Relaxed structures from a DFT study of Cr on Mg's site in MgAl2O4 (Fd-3m)

They can include metastable forms and reference structures, such as a clean host or a free molecule. Learned potentials proposed many of the starting structures, and made any amorphous part.

A periodic cell (Al24CrMg11O48, charge +4), relaxed in r2SCAN:
84
Lattice="-8.0847 -4.0424 4.0424 -4.0424 4.0424 8.0847 -4.0424 8.0847 -4.0424" pbc="T T T"
Al -4.023 5.899 -2.032
O -5.878 6.216 -1.956
O -4.091 6.236 -0.186
O -5.884 8.007 -0.173
Al -2.145 1.989 0.019
Al -7.951 4.066 0.005
Al -6.014 6.086 -0.033
O -3.965 1.889 0.126
O -10.16 4.085 0.061
O -6.118 4.188 0.084
O -7.95 5.968 0.09
Mg -7.088 1.008 1.034
Cr -11.107 5.049 1.014
Mg -7.074 9.098 0.996
O -3.973 0.106 1.914
O -10.212 1.862 1.911
O -2.119 1.884 1.899
O -7.97 4.187 1.878
O -6.116 5.976 1.864
Al -2.15 0.003 2.005
Al -4.073 2.022 2.027
Al -6.018 4.049 2.01
O -12.063 4.092 1.966
O -10.159 6.011 1.957
Al -7.951 6.062 1.989
O -5.971 2.153 2.125
O -4.132 3.926 2.098
O -8.249 7.919 2.092
O -8.162 -0.189 2.193
Mg -5.08 -1.003 3.026
Mg -9.099 3.066 3.024
Mg -5.019 7.04 3.027
O -4.154 2.134 3.925
O -5.937 3.972 3.906
O -8.261 6.126 3.861
O -10.031 7.919 3.874
O -9.929 -0.188 3.96
Al -6.06 2.076 4.026
Al -4.035 4.032 3.997
Al -8.101 8.021 4.021
O -8.02 -2.093 4.101
Al -8.072 0.147 4.05
O -7.976 1.975 4.146
O -6.189 0.124 4.159
Al -12.117 4.066 4.171
O -10.243 4.188 4.153
O -12.031 5.969 4.173
Al -10.132 6.063 4.175
O -6.177 8.099 4.162
O -7.965 9.946 4.158
Mg -11.088 1.008 5.034
Mg -11.127 9.098 5.048
Mg -7.072 5.046 5.051
O -7.962 0.123 5.933
O -6.18 1.972 5.942
O -7.96 8.097 5.946
Al -6.079 0.148 6.043
O -3.909 4.148 5.955
O -12.038 4.188 6.004
O -10.259 5.975 6.008
Al -8.096 2.076 6.062
Al -10.112 4.048 6.105
Al -12.157 6.086 6.109
Al -6.038 8.009 6.084
O -9.996 2.152 6.152
O -8.216 3.971 6.186
O -5.882 6.107 6.241
O -14.078 6.216 6.244
O -12.296 8.007 6.238
Mg -9.095 -1.003 7.043
Mg -5.046 3.039 7.076
Mg -9.094 7.039 7.104
Al -10.096 2.022 8.05
O -8.198 2.134 7.968
O -10.024 3.925 7.99
O -12.308 6.236 8.031
O -10.209 0.106 8.15
Al -8.125 4.031 8.089
Al -14.155 5.903 8.101
O -11.997 1.89 8.157
O -6.166 4.149 8.214
Al -10.117 0.002 9.972
O -10.223 1.884 10.003
Al -12.104 1.987 9.977

A periodic cell (Al24CrMg11O48, charge +2, atomic moments summing to 1.8 μB), relaxed in r2SCAN:
84
Lattice="-8.0847 -4.0424 4.0424 -4.0424 4.0424 8.0847 -4.0424 8.0847 -4.0424" pbc="T T T"
Al -4.02 5.994 -2.028
O -5.902 6.204 -1.937
O -4.111 6.214 -0.15
O -5.905 8 -0.146
Al -2.069 2.004 0.017
O -10.072 4.011 -0.017
Al -8.023 4.065 0.012
Al -6.033 6.081 -0.015
O -3.936 1.906 0.119
O -6.146 4.176 0.098
O -7.956 5.971 0.098
Mg -7.081 1.013 1.027
Cr -11.108 5.054 1.013
Mg -7.066 9.097 1.007
O -3.939 0.112 1.914
O -10.203 1.887 1.918
O -2.12 1.903 1.91
O -7.966 4.172 1.901
O -6.145 5.972 1.889
Al -2.071 0.01 2.01
Al -4.05 2.026 2.027
Al -6.038 4.051 2.019
O -10.064 6.099 2.038
Al -8.026 6.064 2.003
O -5.956 2.145 2.129
O -4.138 3.936 2.117
O -12.136 4.012 2.052
O -8.221 7.946 2.113
O -8.169 -0.152 2.171
Mg -5.059 -0.998 3.026
Mg -9.088 3.05 3.034
Mg -5.03 7.06 3.032
O -4.146 2.135 3.933
O -5.943 3.956 3.924
O -8.228 6.151 3.896
O -10.011 7.943 3.902
O -8.099 -1.993 4.022
O -9.951 -0.151 3.952
Al -6.056 2.051 4.037
Al -4.036 4.042 4.025
Al -8.087 8.056 4.036
Al -8.066 0.065 4.056
Al -12.11 4.064 4.099
Al -10.119 6.063 4.108
O -6.172 0.123 4.158
O -7.971 1.938 4.152
O -10.22 4.174 4.156
O -12.021 5.97 4.165
O -6.169 8.152 4.161
O -7.966 9.973 4.157
Mg -11.096 1.013 5.042
Mg -7.068 5.059 5.055
Mg -11.115 9.098 5.057
O -7.965 0.121 5.949
O -6.172 1.938 5.952
O -12.024 4.176 5.976
O -3.919 4.154 5.958
O -10.234 5.971 5.983
O -7.961 8.151 5.953
Al -6.07 0.067 6.052
Al -8.085 2.05 6.067
Al -10.103 4.049 6.086
Al -12.138 6.08 6.091
O -9.993 2.144 6.166
O -8.199 3.956 6.18
O -5.908 6.141 6.215
O -14.059 6.203 6.219
O -12.268 7.999 6.216
Mg -9.096 -0.998 7.064
Mg -5.046 3.035 7.077
Mg -9.089 7.06 7.095
O -8.19 2.135 7.977
O -10.006 3.935 7.986
O -12.273 6.214 8.011
Al -10.096 2.026 8.073
Al -8.097 4.041 8.088
Al -14.151 5.996 8.102
O -10.209 0.112 8.183
O -12.004 1.906 8.186
O -6.164 4.154 8.205
O -10.214 1.903 10.003
Al -10.113 0.01 10.052
Al -12.106 2.004 10.053
Al -14.128 4.007 10.121

A periodic cell (Al24CrMg11O48, atomic moments summing to 3.4 μB), relaxed in r2SCAN:
84
Lattice="-8.0847 -4.0424 4.0424 -4.0424 4.0424 8.0847 -4.0424 8.0847 -4.0424" pbc="T T T"
Al -4.039 6.032 -2.005
Al -6.057 8.075 -2.013
O -5.953 6.165 -1.902
O -10.028 3.873 -0.173
O -4.158 6.146 -0.086
O -5.953 7.963 -0.104
Al -2.007 2.024 -0.007
Al -8.096 4.035 -0.01
Al -6.071 6.055 0.004
O -3.92 1.909 0.11
O -6.187 4.145 0.107
O -7.998 5.948 0.111
Mg -7.069 1.019 0.995
Cr -11.105 5.042 1.009
Mg -7.085 9.084 0.997
O -3.926 0.107 1.914
O -10.216 1.896 1.906
O -2.11 1.903 1.905
O -7.998 4.156 1.9
O -6.186 5.948 1.91
Al -4.035 2.019 2.016
Al -6.071 4.04 2.013
Al -8.095 6.067 2.025
O -8.191 -0.093 2.103
O -5.951 2.134 2.121
O -4.151 3.929 2.119
O -8.199 7.976 2.133
O -12.216 3.872 2.188
O -10.02 6.233 2.187
Mg -5.069 -1.012 3.028
Mg -9.113 3.037 3.024
Mg -5.058 7.066 3.023
O -8.167 -1.859 3.873
O -9.986 -0.11 3.928
O -4.148 2.133 3.921
O -5.953 3.939 3.918
O -8.2 6.171 3.936
Al -8.075 0.027 4.022
Al -6.058 2.032 4.035
Al -4.039 4.043 4.024
O -9.996 7.993 3.955
Al -8.092 8.079 4.048
O -7.97 1.93 4.144
Al -12.122 4.023 4.07
Al -10.113 6.076 4.068
O -6.179 8.178 4.146
O -6.167 0.129 4.152
O -10.212 4.155 4.167
O -12.018 5.944 4.163
O -7.979 9.979 4.158
Mg -7.069 5.052 5.048
Mg -11.1 1.002 5.06
Mg -11.123 9.102 5.064
O -7.971 0.13 5.944
O -3.932 4.154 5.927
O -6.166 1.931 5.951
O -12.012 4.144 5.966
O -10.219 5.955 5.968
O -7.969 8.177 5.961
Al -6.065 0.03 6.076
Al -8.078 2.034 6.059
Al -10.098 4.045 6.07
O -14.04 6.147 6.15
Al -12.134 6.055 6.063
O -9.986 2.137 6.169
O -8.185 3.941 6.177
O -5.944 6.17 6.165
O -12.245 7.969 6.168
Mg -9.07 -1.017 7.062
Mg -5.03 3.042 7.079
Mg -9.093 7.071 7.084
O -8.185 2.136 7.971
O -9.985 3.935 7.975
O -12.247 6.17 7.968
Al -10.094 2.02 8.073
Al -8.073 4.042 8.086
Al -14.158 6.033 8.068
O -10.208 0.104 8.17
O -12.008 1.911 8.173
O -6.152 4.156 8.203
O -10.209 1.904 9.974
Al -10.111 -0.018 10.07
Al -12.116 2.032 10.074
Al -14.141 4.036 10.1

A periodic cell (Al24CrMg11O48, charge -2, atomic moments summing to 2.1 μB), relaxed in r2SCAN:
84
Lattice="-8.0847 -4.0424 4.0424 -4.0424 4.0424 8.0847 -4.0424 8.0847 -4.0424" pbc="T T T"
Al -4.056 6.034 -2.007
Al -6.074 8.068 -2.007
O -5.98 6.146 -1.9
O -9.928 3.882 -0.167
O -4.182 6.125 -0.067
O -5.989 7.953 -0.077
Al -2.017 2.026 -0.01
Al -8.093 4.024 -0.015
Al -6.081 6.047 0.005
O -3.948 1.914 0.11
O -6.184 4.135 0.113
O -7.977 5.936 0.105
Mg -7.058 1.017 0.995
Cr -11.324 5.02 0.978
Mg -7.093 9.098 1.012
O -3.958 0.095 1.926
O -10.228 1.896 1.906
O -2.16 1.904 1.912
O -7.973 4.135 1.904
O -6.193 5.942 1.916
Al -4.051 2.011 2.02
Al -6.073 4.036 2.019
Al -8.111 6.047 2.011
Al -10.103 8.083 2.021
O -8.209 -0.068 2.084
O -5.955 2.13 2.133
O -4.161 3.927 2.126
O -9.981 6.189 2.142
O -8.193 7.969 2.132
O -12.287 3.832 2.245
Mg -9.126 3.043 3.004
Mg -5.069 7.068 3.026
Mg -5.088 -1.039 3.057
O -8.228 -1.791 3.831
O -10.018 -0.084 3.915
O -4.152 2.136 3.924
O -5.947 3.94 3.921
O -8.197 6.162 3.934
O -9.999 7.967 3.937
Al -8.094 0.039 4.012
Al -4.025 4.041 4.023
Al -10.117 6.048 4.021
Al -8.088 8.067 4.037
O -7.969 1.942 4.148
Al -6.053 2.042 4.055
Al -12.148 4.008 4.069
O -6.18 8.184 4.145
O -6.176 0.143 4.151
O -10.227 4.134 4.164
O -12.025 5.929 4.164
O -7.978 9.942 4.161
Mg -7.077 5.04 5.046
Mg -11.12 9.094 5.035
Mg -11.114 1.001 5.069
O -7.969 0.147 5.939
O -3.919 4.158 5.895
O -10.215 5.942 5.944
O -6.145 1.94 5.975
O -12.016 4.135 5.959
Al -6.069 8.083 6.048
O -7.982 8.175 5.953
Al -8.067 2.04 6.066
Al -10.105 4.039 6.062
Al -12.129 6.055 6.056
O -5.969 6.176 6.147
O -12.215 7.959 6.143
Al -14.139 8.075 6.051
O -9.988 2.133 6.167
O -8.199 3.94 6.176
O -14.036 6.154 6.153
Mg -9.05 -1.053 7.023
Mg -4.978 3.109 7.145
Mg -9.106 7.069 7.068
O -8.197 2.138 7.971
O -9.994 3.928 7.965
O -12.219 6.146 7.954
Al -10.097 2.006 8.069
Al -8.099 4.045 8.094
Al -14.153 6.065 8.076
O -10.193 0.094 8.157
O -12.008 1.914 8.165
O -6.228 4.153 8.205
O -10.209 1.907 9.965
Al -12.126 2.036 10.075

A periodic cell (Al24CrMg11O48, charge -2, atomic moments summing to 3.4 μB), relaxed in r2SCAN:
84
Lattice="-8.0847 -4.0424 4.0424 -4.0424 4.0424 8.0847 -4.0424 8.0847 -4.0424" pbc="T T T"
Al -4.049 6.062 -2.017
Al -6.077 8.067 -2.009
O -5.976 6.146 -1.897
O -9.927 3.863 -0.187
O -4.165 6.149 -0.087
O -5.974 7.959 -0.087
Al -2.03 2.025 -0.011
Al -8.08 4.032 -0.009
Al -6.066 6.054 0.005
O -3.946 1.902 0.112
O -6.168 4.14 0.112
O -7.96 5.944 0.117
Mg -7.059 1.009 1.006
Cr -11.108 5.084 1.014
Mg -7.077 9.102 1.001
O -3.957 0.088 1.925
O -10.219 1.9 1.903
O -2.159 1.898 1.908
O -7.957 4.151 1.908
O -6.167 5.948 1.919
Al -4.051 2.007 2.023
Al -6.063 4.04 2.018
Al -8.075 6.07 2.03
Al -10.092 8.103 2.031
O -8.202 -0.089 2.102
O -5.954 2.132 2.131
O -4.155 3.925 2.127
O -8.169 8 2.142
O -12.309 3.863 2.195
O -9.916 6.252 2.206
Mg -9.126 3.06 2.996
Mg -5.053 7.075 3.031
Mg -5.096 -1.054 3.071
O -8.271 -1.843 3.852
O -10.021 -0.089 3.921
O -4.156 2.13 3.927
O -5.947 3.933 3.926
Al -8.095 0.011 4.028
Al -6.067 2.031 4.044
Al -12.132 4.032 4.041
Al -4.031 4.034 4.031
Al -10.092 6.07 4.047
O -8.167 6.188 3.955
O -9.98 7.999 3.953
Al -8.077 8.093 4.045
O -7.982 1.935 4.141
O -6.168 8.197 4.147
O -6.178 0.138 4.155
O -10.214 4.151 4.165
O -12.005 5.944 4.162
O -7.968 9.989 4.154
Mg -7.074 5.039 5.049
Mg -11.121 9.101 5.045
Mg -11.117 1.009 5.063
O -7.968 0.138 5.945
O -3.921 4.149 5.925
O -6.162 1.939 5.961
O -12.01 4.14 5.954
O -10.204 5.948 5.955
Al -14.131 8.068 6.046
O -7.975 8.197 5.954
Al -8.078 2.03 6.056
Al -10.104 4.04 6.06
O -14.019 6.147 6.147
Al -12.117 6.055 6.056
O -5.978 6.181 6.145
O -12.21 7.96 6.149
Al -6.066 8.088 6.056
O -9.992 2.132 6.169
O -8.197 3.933 6.176
Mg -9.052 -1.054 7.026
Mg -5.019 3.069 7.104
Mg -9.091 7.075 7.069
O -8.195 2.129 7.966
O -9.996 3.925 7.968
O -12.209 6.149 7.957
Al -10.099 2.007 8.071
Al -8.092 4.033 8.092
Al -14.139 6.062 8.074
O -10.198 0.088 8.165
O -12.01 1.902 8.176
O -6.198 4.149 8.201
O -10.214 1.899 9.963
Al -12.134 2.025 10.092

A periodic cell (Al24CrMg11O48, charge -1, atomic moments summing to 3.9 μB), relaxed in r2SCAN:
84
Lattice="-8.0847 -4.0424 4.0424 -4.0424 4.0424 8.0847 -4.0424 8.0847 -4.0424" pbc="T T T"
Al -4.048 6.064 -2.016
Al -6.076 8.069 -2.009
O -5.975 6.148 -1.9
O -9.924 3.858 -0.19
O -4.163 6.149 -0.086
O -5.975 7.961 -0.087
Al -2.032 2.025 -0.009
Al -8.079 4.029 -0.011
Al -6.065 6.057 0.003
O -3.948 1.905 0.111
O -6.167 4.141 0.112
O -7.959 5.942 0.118
Mg -7.058 1.008 1.007
Cr -11.102 5.074 0.999
Mg -7.078 9.101 1.001
O -3.96 0.089 1.927
O -10.218 1.899 1.903
O -2.157 1.901 1.91
O -7.957 4.151 1.909
O -6.168 5.948 1.918
Al -4.05 2.007 2.023
Al -6.063 4.04 2.019
Al -8.079 6.07 2.031
Al -10.092 8.101 2.032
O -8.2 -0.091 2.103
O -5.953 2.132 2.132
O -4.154 3.925 2.129
O -8.17 7.999 2.139
O -12.308 3.866 2.193
O -9.922 6.25 2.203
Mg -9.129 3.062 2.994
Mg -5.054 7.077 3.029
Mg -5.095 -1.055 3.074
O -8.273 -1.841 3.855
O -10.022 -0.09 3.923
O -4.157 2.132 3.928
O -5.948 3.932 3.928
Al -8.095 0.013 4.029
Al -6.068 2.03 4.046
Al -12.132 4.031 4.04
Al -4.031 4.036 4.033
Al -10.092 6.071 4.044
O -8.167 6.184 3.956
O -9.983 8 3.954
Al -8.079 8.09 4.043
O -7.984 1.938 4.14
O -6.168 8.196 4.147
O -6.177 0.138 4.155
O -10.212 4.151 4.165
O -12.005 5.944 4.162
O -7.966 9.986 4.154
Mg -11.121 9.102 5.045
Mg -11.118 1.009 5.064
Mg -7.074 5.038 5.05
O -7.97 0.136 5.946
O -3.924 4.149 5.927
O -6.161 1.939 5.963
O -12.01 4.141 5.953
O -10.203 5.948 5.954
Al -14.131 8.068 6.044
O -7.975 8.197 5.954
Al -8.078 2.03 6.056
Al -10.104 4.04 6.06
O -14.021 6.146 6.144
Al -12.118 6.056 6.056
O -5.977 6.18 6.147
O -12.208 7.961 6.146
Al -6.066 8.088 6.057
O -9.992 2.131 6.171
O -8.196 3.932 6.176
Mg -9.052 -1.053 7.03
Mg -5.016 3.068 7.107
Mg -9.093 7.077 7.067
O -8.196 2.131 7.967
O -9.995 3.925 7.969
O -12.206 6.145 7.958
Al -10.101 2.008 8.074
Al -8.091 4.035 8.094
Al -14.136 6.059 8.072
O -10.198 0.089 8.164
O -12.013 1.905 8.175
O -6.197 4.15 8.2
O -10.214 1.901 9.966
Al -12.133 2.025 10.094

A periodic cell (Al24CrMg11O48, charge +1, atomic moments summing to 2.7 μB), relaxed in r2SCAN:
84
Lattice="-8.0847 -4.0424 4.0424 -4.0424 4.0424 8.0847 -4.0424 8.0847 -4.0424" pbc="T T T"
Al -4.038 6.04 -2.014
O -5.93 6.19 -1.917
O -9.967 3.998 -0.127
O -4.133 6.191 -0.121
O -5.951 7.982 -0.1
Al -2.043 2.013 0.014
Al -8.036 4.054 -0.011
Al -6.047 6.074 0.001
O -3.931 1.912 0.113
O -6.15 4.164 0.107
O -7.957 5.961 0.106
Mg -7.07 1.011 1.019
Cr -11.111 5.013 1.011
Mg -7.077 9.104 1.019
O -3.941 0.112 1.916
O -10.214 1.923 1.909
O -2.133 1.912 1.915
O -7.969 4.161 1.9
O -6.16 5.959 1.909
Al -10.092 -0.011 2.03
Al -2.058 0.009 2.036
Al -4.047 2.026 2.025
Al -6.048 4.046 2.023
Al -8.051 6.06 2.011
O -5.953 2.139 2.134
O -4.144 3.935 2.127
O -10.035 6.132 2.087
O -8.209 7.959 2.124
O -8.179 -0.128 2.153
O -12.251 3.997 2.155
Mg -5.054 -1.009 3.034
Mg -9.082 3.045 3.041
Mg -5.042 7.07 3.034
O -9.97 -0.128 3.943
O -4.15 2.137 3.935
O -5.946 3.943 3.932
O -8.21 6.161 3.912
O -9.999 7.959 3.913
O -8.145 -1.954 3.977
Al -6.058 2.035 4.042
Al -4.034 4.044 4.036
Al -8.084 8.074 4.038
Al -8.071 0.034 4.051
Al -12.134 4.054 4.086
Al -10.111 6.06 4.071
O -6.171 0.113 4.156
O -7.969 1.923 4.153
O -10.223 4.162 4.153
O -12.016 5.961 4.165
O -6.17 8.183 4.159
O -7.962 10.008 4.161
Mg -11.104 9.103 5.046
Mg -11.104 1.011 5.053
Mg -7.067 5.059 5.055
O -7.966 0.112 5.951
O -6.168 1.922 5.954
O -12.016 4.164 5.972
O -3.914 4.154 5.959
O -10.213 5.959 5.963
O -7.963 8.184 5.952
Al -6.066 0.034 6.056
Al -8.081 2.035 6.065
Al -10.1 4.046 6.074
Al -12.122 6.074 6.075
O -9.989 2.138 6.169
O -8.19 3.943 6.176
O -14.04 6.19 6.193
O -5.925 6.16 6.198
O -12.222 7.982 6.172
Mg -9.089 -1.009 7.069
Mg -5.054 3.039 7.069
Mg -9.088 7.071 7.08
O -8.188 2.136 7.972
O -9.995 3.935 7.978
O -12.243 6.191 7.99
Al -10.098 2.026 8.076
Al -8.087 4.044 8.088
Al -14.136 6.04 8.085
O -10.207 0.113 8.182
O -12.01 1.911 8.191
O -6.164 4.154 8.208
O -10.207 1.912 9.99
Al -10.086 0.009 10.065
Al -12.108 2.013 10.079

A periodic cell (Al24CrMg11O48, charge +3, atomic moments summing to 0.9 μB), relaxed in r2SCAN:
84
Lattice="-8.0847 -4.0424 4.0424 -4.0424 4.0424 8.0847 -4.0424 8.0847 -4.0424" pbc="T T T"
Al -4.027 5.938 -2.036
O -5.893 6.207 -1.953
O -4.106 6.22 -0.175
O -5.892 8.002 -0.173
Al -2.106 1.999 0.02
O -10.13 4.042 0.026
Al -7.994 4.061 0.01
Al -6.028 6.08 -0.032
O -3.95 1.901 0.119
O -6.14 4.179 0.087
O -7.957 5.967 0.085
Mg -7.087 1.012 1.026
Cr -11.117 5.05 1.003
Mg -7.071 9.096 0.992
O -3.956 0.11 1.909
O -10.214 1.873 1.908
O -2.124 1.894 1.904
O -7.972 4.182 1.888
O -6.136 5.975 1.869
Al -2.111 0.005 1.995
Al -4.062 2.026 2.024
O -12.094 4.042 1.991
Al -6.032 4.05 2.011
O -10.136 6.062 1.983
Al -7.992 6.064 1.982
O -5.966 2.15 2.123
O -4.139 3.933 2.105
O -8.241 7.932 2.093
O -8.17 -0.167 2.177
Mg -5.072 -0.997 3.021
Mg -9.099 3.059 3.023
Mg -5.026 7.048 3.022
O -4.154 2.137 3.925
O -5.944 3.968 3.911
O -8.257 6.137 3.864
O -10.029 7.932 3.881
O -9.945 -0.167 3.951
Al -8.076 0.117 4.046
Al -6.06 2.068 4.026
Al -4.039 4.039 4.01
Al -8.101 8.036 4.02
O -8.058 -2.034 4.064
O -7.976 1.961 4.145
Al -12.111 4.061 4.126
Al -10.139 6.064 4.131
O -6.188 0.127 4.154
O -10.233 4.182 4.151
O -12.036 5.967 4.164
O -6.179 8.119 4.155
O -7.97 9.956 4.151
Mg -11.096 1.011 5.035
Mg -7.074 5.057 5.047
Mg -11.13 9.096 5.05
O -7.968 0.126 5.933
O -6.181 1.961 5.941
O -7.966 8.119 5.943
Al -6.079 0.12 6.043
O -12.033 4.179 5.981
O -3.922 4.154 5.952
O -10.252 5.975 5.986
Al -8.095 2.068 6.061
Al -10.11 4.05 6.091
Al -12.154 6.08 6.093
Al -6.045 8.029 6.076
O -9.998 2.15 6.156
O -8.21 3.968 6.178
O -5.893 6.126 6.228
O -14.074 6.207 6.229
O -12.294 8.002 6.23
Mg -9.1 -0.998 7.049
Mg -5.051 3.038 7.071
Mg -9.099 7.048 7.095
O -8.197 2.137 7.968
O -10.017 3.933 7.983
O -12.296 6.221 8.015
Al -10.098 2.026 8.059
Al -8.113 4.039 8.083
Al -14.157 5.938 8.095
O -10.212 0.109 8.166
O -12.003 1.902 8.171
O -6.17 4.154 8.2
Al -10.127 0.006 10.011
O -10.218 1.894 9.998
Al -12.102 1.999 10.016

A periodic cell (Al52CrMg25O104, charge +4), relaxed in r2SCAN:
182
Lattice="12.1271 4.0424 0 4.0424 0 12.1271 0 -12.1271 4.0424" pbc="T T T"
Mg 9.127 1.004 1.003
O 10.04 -2.189 1.943
O 1.905 -2.14 1.891
O 4.16 0.103 1.901
O 12.25 0.054 1.903
Al 2.044 -4.097 2.029
Al 8.119 -2.051 2.044
Al 6.137 -0.032 2.034
Al 12.147 1.874 2.004
O 3.928 -4.167 2.127
O 6.201 -1.921 2.129
O 8.028 -0.127 2.133
O 10.296 2.195 2.088
Mg 7.031 -5.055 3.029
Mg 3.045 -1.034 3.046
Mg 11.109 -1.022 3.036
O 6.155 -8.217 3.946
O 3.924 -5.957 3.946
O 2.127 -4.14 3.925
O 8.004 -1.919 3.941
O 6.205 -0.107 3.92
O 12.068 2.196 3.861
Al 8.043 -8.096 4.031
Al 2.041 -6.027 4.044
O 10.293 -4.229 3.985
Al 4.053 -4.037 4.043
Al 6.08 -2.029 4.047
Al 8.124 -0.004 4.036
Al 10.13 2.026 4.036
Al 9.968 -6.078 4.065
O 12.19 -6.129 4.101
Al 12.144 -3.915 4.067
O 4.163 -2.13 4.148
O 1.894 0.115 4.15
O 10.045 0.14 4.137
O 8.246 1.928 4.119
O 4.156 -10.251 4.168
O 1.902 -7.991 4.18
O 10.008 -7.962 4.172
O 8.148 -6.179 4.164
O 5.953 -3.931 4.159
O 12.248 -2.097 4.171
Mg 5.055 0.989 5.03
Cr 1.017 -11.128 5.057
Mg 5.038 -7.084 5.058
Mg 9.105 -3.049 5.067
Mg 13.142 1.02 5.057
O 6.004 -10.238 5.949
O 4.149 -3.922 5.949
O 5.956 -2.129 5.948
O 8.227 0.128 5.93
O 10.033 1.941 5.927
O 1.973 -10.174 6.014
O 8.156 -7.971 5.952
O 12.185 -8.039 6.011
O 10.001 -6.187 5.952
O 1.91 -6.134 5.962
O 12.249 -3.943 5.956
Al 8.109 2.029 6.039
Al 4.184 -10.137 6.053
O 3.863 -8.28 6.133
Al 9.974 -8.076 6.057
Al 2.009 -7.954 6.063
Al 8.033 -6.049 6.088
Al 6.052 -4.035 6.07
Al 4.046 -2.027 6.054
Al 12.112 -1.975 6.093
Al 10.121 0.018 6.069
Al 14.154 4.017 6.115
O 6.15 -5.957 6.179
O 7.972 -4.158 6.185
O 2.126 -1.908 6.184
O 10.219 -1.906 6.175
O 3.923 -0.108 6.159
O 12.021 -0.091 6.185
Mg 7.108 -1.017 7.022
Mg 7.081 -9.106 7.09
Mg 3.043 -5.015 7.087
Mg 11.091 -5.032 7.11
O 3.863 -10.053 7.904
O 2.088 -8.277 7.912
O 10.288 -8.158 7.908
O 7.965 -5.967 7.981
O 6.164 -4.158 7.987
O 3.946 -1.912 7.975
O 12.015 -1.914 7.983
O 10.212 -0.107 7.983
Al 4.043 -0.029 8.045
Al 4.032 -8.105 8.07
Al 6.04 -6.073 8.079
Al 8.068 -4.041 8.103
Al 10.096 -2.01 8.101
Al 12.13 0.006 8.107
O 5.965 0.102 8.141
Al 14.157 2.006 8.105
Al 2.007 -10.128 8.225
Al 12.137 -8.078 8.228
O 5.919 -8.005 8.156
O 4.116 -6.214 8.167
O 12.245 -6.191 8.2
O 9.977 -3.918 8.223
O 8.173 -2.11 8.227
O 14.042 0.106 8.21
O 12.251 1.908 8.219
Mg 9.107 -7.074 9.095
Mg 5.049 -3.036 9.107
Mg 13.133 -3.046 9.093
Mg 9.093 1.009 9.105
O 4.13 -8.024 9.953
O 12.237 -7.98 10.048
O 5.93 -6.212 9.972
O 14.03 -6.19 10.043
O 8.168 -3.916 10.027
O 9.974 -2.114 10.032
Al 6.069 -0.001 9.962
O 4.183 0.11 10.003
O 12.25 0.102 10.013
O 14.052 1.896 10.012
Al 6.061 -8.106 10.076
Al 4.028 -6.103 10.09
Al 10.098 -4.038 10.132
Al 8.083 -2.024 10.118
Al 14.152 -0.022 10.112
Al 12.145 2.012 10.114
O 6.185 -10.009 10.172
O 7.978 -8.2 10.196
Al 12.108 -6.055 10.166
O 10.217 -5.956 10.228
O 3.943 -4.185 10.22
O 12.025 -4.161 10.235
O 14.258 -1.945 10.223
O 10.225 2.113 10.229
O 6.139 -1.853 10.286
O 7.917 -0.081 10.29
Mg 3.037 -9.093 11.12
Mg 7.075 -5.12 11.091
Mg 11.178 -1.05 11.125
Mg 15.154 3.013 11.108
Mg 11.113 -9.113 11.169
O 7.98 -10.013 11.998
O 6.165 -8.221 11.995
O 14.274 -8.196 12.043
O 3.939 -6.011 12.014
O 12.015 -5.962 12.049
O 10.217 -4.155 12.035
O 14.279 -0.146 12.034
O 12.041 2.135 12.033
Al 6.091 -10.107 12.064
Al 8.087 -8.095 12.119
Al 10.093 -6.072 12.148
Al 4.038 -4.12 12.109
Al 6.057 -2.179 12.133
Al 14.163 -2.065 12.139
O 7.91 -1.858 12.062
Al 8.238 -0.01 12.143
Al 10.155 2.015 12.113
O 4.17 -10.236 12.195
O 9.99 -7.983 12.246
O 8.187 -6.193 12.243
Al 12.132 -4.063 12.16
O 5.957 -4 12.235
O 4.171 -2.146 12.245
O 6.013 0.044 12.188
O 10.059 0.094 12.243
O 14.065 -3.985 12.282
O 12.269 -2.17 12.27
Mg 5.069 -7.111 13.144
Mg 13.142 -7.083 13.161
Mg 9.095 -3.035 13.15
O 5.956 -10.242 14.04
Al 4.069 -10.131 14.015
O 8.187 -7.994 14.036
Al 10.095 -8.099 14.146
O 9.981 -6.193 14.05
O 12.273 -3.975 14.084
Al 8.086 -6.087 14.153
Al 14.164 -4.072 14.167
O 3.986 -8.28 14.338
O 12.015 -8.195 14.276
O 6.166 -5.983 14.276
O 14.338 -6.01 14.338
Mg 7.092 -9.096 15.155
